Relaxed structures: MgCeLuGe2

In MgCeLuGe2, every Ce atom was replaced by Sc, Y or La. Each began in the structure of MgCeLuGe2, and the atoms and the lattice relaxed within its symmetry.

MgScLuGe2 (Cmmm), held on the lattice of MgCeLuGe2, relaxed in PBEsol (VASP):
{"group": "Cmmm", "cell": {"a": 10.041, "b": 10.285, "c": 4.212}, "sites": [["Ge", "4g", 0.1239, 0.5, 0], ["Ge", "4i", 0, 0.1268, 0], ["Lu", "4h", 0.1767, 0, 0.5], ["Mg", "4e", 0.25, 0.25, 0], ["Sc", "4j", 0, 0.3248, 0.5]]}
